LaNiSnSi (Cmcm)

The starting structure is a calculated one, made by putting other elements into a structure from the Materials Project or the Crystallography Open Database and relaxing it with the learned potential PET-OMat.

We optimised the atoms and lattice with plane-wave r2SCAN in VASP, keeping the symmetry. For comparison we relaxed it with PBEsol (VASP) and the machine-learned potential SevenNet-0.

Computing times, on virtual CPUs of a shared Intel Xeon server
Method | k-points | One run
r2SCAN (VASP) | 8×8×8 | not given
r2SCAN (GPAW) | 8×8×8 | 81 min on 8 CPUs
PBEsol (VASP) | 8×8×8 | not given
TASK (VASP) | 8×8×8 | not given
SevenNet-0 | n/a | under 1 s on 1 CPU
PBEsol+DMFT (w2dynamics) | 8×8×8 | not given
One run is the wall time to compute the 8-atom cell from scratch, at fixed geometry with those k-points, plus any analysis of its bands, orbitals and charges, which differs between methods. DMFT's k-points and times are for primitive cells, which can have fewer atoms, and one run covers its bands and all the iterations of its loop.

The properties listed below are for a state with no moment on Ni. The density of states is a broadened average over interpolated bands, and can be 20% or more from the value at the Fermi level itself. The k-mesh alone can make changes of about 3% in the density of states, so its trend here is hardly resolved.

The crystal is orthorhombic, Cmcm (No. 63), with a = 4.305 Å, b = 17.765 Å, c = 4.347 Å. Its sites are Si 4c (0, 0.2506, 1/4); Ni 4c (0, 0.6944, 1/4); Sn 4c (0, 0.5496, 1/4); La 4c (0, 0.1213, 3/4).

At 0 K, SevenNet-0 finds a vibration that is very soft or unstable.

Property | r2SCAN | PBEsol | SevenNet-0
Formation energy (eV/atom) | −0.775 | −0.805 | −0.750
Volume per atom (Å³) | 20.78 | 20.17 | 20.73
Density of states at E_F (states/eV per atom) | 0.39 | 0.40 | n/a

It has no band gap in r2SCAN. Dynamical mean-field theory (PBEsol+DMFT in w2dynamics; U = 8.5 eV and J = 0.93 eV on Ni d; no 4f states) describes the paramagnet at 600 K. Such results depend on U and J. The paramagnet is a Fermi liquid. It has a mass enhancement of 1.1 and no large unscreened d moment.